Relaxed structures: Hf2W4Mo2Si15As

A second As atom was put on Si sites at different distances from the first, in As-doped HfW2MoSi8. All runs used one cell of 24 atoms, in which the atoms and the lattice relaxed.

Hf2W4Mo2Si15As (Amm2), relaxed in r2SCAN:
{"group": "Amm2", "cell": {"a": 6.504, "b": 6.498, "c": 15.987}, "sites": [["As", "2a", 0, 0, 0.168], ["Hf", "2a", 0, 0, 0.5008], ["Hf", "2b", 0.5, 0, 0.0005], ["Mo", "2a", 0, 0, 0.9984], ["Mo", "2b", 0.5, 0, 0.499], ["Si", "2a", 0, 0, 0.3349], ["Si", "2a", 0, 0, 0.6688], ["Si", "2a", 0, 0, 0.832], ["Si", "2b", 0.5, 0, 0.1686], ["Si", "2b", 0.5, 0, 0.3319], ["Si", "2b", 0.5, 0, 0.6699], ["Si", "2b", 0.5, 0, 0.8324], ["Si", "8f", 0.25, 0.2495, 0.915], ["Si", "8f", 0.2563, 0.2438, 0.5834], ["W", "8f", 0.2502, 0.2499, 0.7503]]}

Hf2W4Mo2Si15As (Amm2), relaxed in PBEsol:
{"group": "Amm2", "cell": {"a": 6.479, "b": 6.472, "c": 15.99}, "sites": [["As", "2a", 0, 0, 0.1676], ["Hf", "2a", 0, 0, 0.5007], ["Hf", "2b", 0.5, 0, 0.0005], ["Mo", "2a", 0, 0, 0.9986], ["Mo", "2b", 0.5, 0, 0.4991], ["Si", "2a", 0, 0, 0.3348], ["Si", "2a", 0, 0, 0.6686], ["Si", "2a", 0, 0, 0.8323], ["Si", "2b", 0.5, 0, 0.1684], ["Si", "2b", 0.5, 0, 0.3322], ["Si", "2b", 0.5, 0, 0.6695], ["Si", "2b", 0.5, 0, 0.8326], ["Si", "8f", 0.2501, 0.2495, 0.9151], ["Si", "8f", 0.2558, 0.2443, 0.5834], ["W", "8f", 0.2502, 0.2499, 0.7503]]}

Hf2W4Mo2Si15As (Amm2), relaxed in r2SCAN+rVV10:
{"group": "Amm2", "cell": {"a": 6.49, "b": 6.484, "c": 15.967}, "sites": [["As", "2a", 0, 0, 0.1679], ["Hf", "2a", 0, 0, 0.5008], ["Hf", "2b", 0.5, 0, 0.0005], ["Mo", "2a", 0, 0, 0.9985], ["Mo", "2b", 0.5, 0, 0.4991], ["Si", "2a", 0, 0, 0.3349], ["Si", "2a", 0, 0, 0.6687], ["Si", "2a", 0, 0, 0.832], ["Si", "2b", 0.5, 0, 0.1685], ["Si", "2b", 0.5, 0, 0.3319], ["Si", "2b", 0.5, 0, 0.6698], ["Si", "2b", 0.5, 0, 0.8325], ["Si", "8f", 0.2501, 0.2495, 0.915], ["Si", "8f", 0.2562, 0.2439, 0.5835], ["W", "8f", 0.2502, 0.2499, 0.7503]]}

HfW2MoSi7As (Amm2), close pair, relaxed in r2SCAN:
{"group": "Amm2", "cell": {"a": 6.525, "b": 6.524, "c": 15.997}, "sites": [["As", "2a", 0, 0, 0.1635], ["As", "2a", 0, 0, 0.3341], ["Hf", "2a", 0, 0, 0.5], ["Hf", "2b", 0.5, 0, 0.0021], ["Mo", "2a", 0, 0, 0.9978], ["Mo", "2b", 0.5, 0, 0.4987], ["Si", "2a", 0, 0, 0.6687], ["Si", "2a", 0, 0, 0.8318], ["Si", "2b", 0.5, 0, 0.1692], ["Si", "2b", 0.5, 0, 0.3318], ["Si", "2b", 0.5, 0, 0.6692], ["Si", "2b", 0.5, 0, 0.8321], ["Si", "8f", 0.2562, 0.243, 0.9167], ["Si", "8f", 0.2569, 0.2423, 0.5833], ["W", "8f", 0.2505, 0.2494, 0.7502]]}

HfW2MoSi7As (Amm2), close pair, relaxed in PBEsol:
{"group": "Amm2", "cell": {"a": 6.496, "b": 6.495, "c": 16.005}, "sites": [["As", "2a", 0, 0, 0.1636], ["As", "2a", 0, 0, 0.3342], ["Hf", "2a", 0, 0, 0.4999], ["Hf", "2b", 0.5, 0, 0.0019], ["Mo", "2a", 0, 0, 0.998], ["Mo", "2b", 0.5, 0, 0.4987], ["Si", "2a", 0, 0, 0.6683], ["Si", "2a", 0, 0, 0.8323], ["Si", "2b", 0.5, 0, 0.1688], ["Si", "2b", 0.5, 0, 0.3323], ["Si", "2b", 0.5, 0, 0.6688], ["Si", "2b", 0.5, 0, 0.8323], ["Si", "8f", 0.2557, 0.2435, 0.9166], ["Si", "8f", 0.2563, 0.2429, 0.5834], ["W", "8f", 0.2505, 0.2494, 0.7502]]}

HfW2MoSi7As (Amm2), close pair, relaxed in r2SCAN+rVV10:
{"group": "Amm2", "cell": {"a": 6.511, "b": 6.51, "c": 15.973}, "sites": [["As", "2a", 0, 0, 0.1636], ["As", "2a", 0, 0, 0.3342], ["Hf", "2a", 0, 0, 0.5], ["Hf", "2b", 0.5, 0, 0.0021], ["Mo", "2a", 0, 0, 0.9979], ["Mo", "2b", 0.5, 0, 0.4987], ["Si", "2a", 0, 0, 0.6686], ["Si", "2a", 0, 0, 0.8319], ["Si", "2b", 0.5, 0, 0.1691], ["Si", "2b", 0.5, 0, 0.3319], ["Si", "2b", 0.5, 0, 0.6692], ["Si", "2b", 0.5, 0, 0.8322], ["Si", "8f", 0.2561, 0.2431, 0.9167], ["Si", "8f", 0.2567, 0.2425, 0.5833], ["W", "8f", 0.2504, 0.2495, 0.7502]]}

HfW2MoSi7As (Amm2), middle pair, relaxed in r2SCAN:
{"group": "Amm2", "cell": {"a": 6.521, "b": 6.526, "c": 16.008}, "sites": [["As", "2a", 0, 0, 0.3303], ["As", "2a", 0, 0, 0.8317], ["Hf", "2a", 0, 0, 0.4983], ["Hf", "2b", 0.5, 0, 0.0012], ["Mo", "2a", 0, 0, 0.0011], ["Mo", "2b", 0.5, 0, 0.5007], ["Si", "2a", 0, 0, 0.1637], ["Si", "2a", 0, 0, 0.6648], ["Si", "2b", 0.5, 0, 0.168], ["Si", "2b", 0.5, 0, 0.3302], ["Si", "2b", 0.5, 0, 0.6673], ["Si", "2b", 0.5, 0, 0.8312], ["Si", "8f", 0.2504, 0.2493, 0.5849], ["Si", "8f", 0.2624, 0.2498, 0.9185], ["W", "8f", 0.2509, 0.2495, 0.7495]]}

HfW2MoSi7As (Amm2), middle pair, relaxed in PBEsol:
{"group": "Amm2", "cell": {"a": 6.493, "b": 6.495, "c": 16.015}, "sites": [["As", "2a", 0, 0, 0.3309], ["As", "2a", 0, 0, 0.8323], ["Hf", "2a", 0, 0, 0.4984], ["Hf", "2b", 0.5, 0, 0.0011], ["Mo", "2a", 0, 0, 0.001], ["Mo", "2b", 0.5, 0, 0.5007], ["Si", "2a", 0, 0, 0.1637], ["Si", "2a", 0, 0, 0.6648], ["Si", "2b", 0.5, 0, 0.1677], ["Si", "2b", 0.5, 0, 0.3307], ["Si", "2b", 0.5, 0, 0.667], ["Si", "2b", 0.5, 0, 0.8315], ["Si", "8f", 0.2504, 0.2493, 0.5848], ["Si", "8f", 0.2613, 0.2499, 0.9183], ["W", "8f", 0.2508, 0.2495, 0.7495]]}

HfW2MoSi7As (Amm2), middle pair, relaxed in r2SCAN+rVV10:
{"group": "Amm2", "cell": {"a": 6.508, "b": 6.511, "c": 15.983}, "sites": [["As", "2a", 0, 0, 0.3304], ["As", "2a", 0, 0, 0.8318], ["Hf", "2a", 0, 0, 0.4983], ["Hf", "2b", 0.5, 0, 0.0012], ["Mo", "2a", 0, 0, 0.001], ["Mo", "2b", 0.5, 0, 0.5007], ["Si", "2a", 0, 0, 0.1637], ["Si", "2a", 0, 0, 0.6648], ["Si", "2b", 0.5, 0, 0.1679], ["Si", "2b", 0.5, 0, 0.3303], ["Si", "2b", 0.5, 0, 0.6673], ["Si", "2b", 0.5, 0, 0.8313], ["Si", "8f", 0.2504, 0.2493, 0.5848], ["Si", "8f", 0.2621, 0.2498, 0.9184], ["W", "8f", 0.2508, 0.2495, 0.7495]]}

HfW2MoSi7As (Cmmm), far pair, relaxed in r2SCAN:
{"group": "Cmmm", "cell": {"a": 6.52, "b": 16.011, "c": 6.522}, "sites": [["As", "4i", 0, 0.1674, 0], ["Hf", "2b", 0, 0.5, 0], ["Hf", "2d", 0, 0, 0.5], ["Mo", "2a", 0, 0, 0], ["Mo", "2c", 0, 0.5, 0.5], ["Si", "4i", 0, 0.3346, 0], ["Si", "4j", 0, 0.1678, 0.5], ["Si", "4j", 0, 0.3305, 0.5], ["Si", "16r", 0.2444, 0.4167, 0.2561], ["W", "8m", 0.25, 0.25, 0.2505]]}

HfW2MoSi7As (Cmmm), far pair, relaxed in PBEsol:
{"group": "Cmmm", "cell": {"a": 6.492, "b": 16.016, "c": 6.494}, "sites": [["As", "4i", 0, 0.1669, 0], ["Hf", "2b", 0, 0.5, 0], ["Hf", "2d", 0, 0, 0.5], ["Mo", "2a", 0, 0, 0], ["Mo", "2c", 0, 0.5, 0.5], ["Si", "4i", 0, 0.3345, 0], ["Si", "4j", 0, 0.1676, 0.5], ["Si", "4j", 0, 0.331, 0.5], ["Si", "16r", 0.2448, 0.4167, 0.2557], ["W", "8m", 0.25, 0.25, 0.2503]]}

HfW2MoSi7As (Cmmm), far pair, relaxed in r2SCAN+rVV10:
{"group": "Cmmm", "cell": {"a": 6.506, "b": 15.987, "c": 6.509}, "sites": [["As", "4i", 0, 0.1674, 0], ["Hf", "2b", 0, 0.5, 0], ["Hf", "2d", 0, 0, 0.5], ["Mo", "2a", 0, 0, 0], ["Mo", "2c", 0, 0.5, 0.5], ["Si", "4i", 0, 0.3346, 0], ["Si", "4j", 0, 0.1678, 0.5], ["Si", "4j", 0, 0.3305, 0.5], ["Si", "16r", 0.2444, 0.4167, 0.256], ["W", "8m", 0.25, 0.25, 0.2504]]}
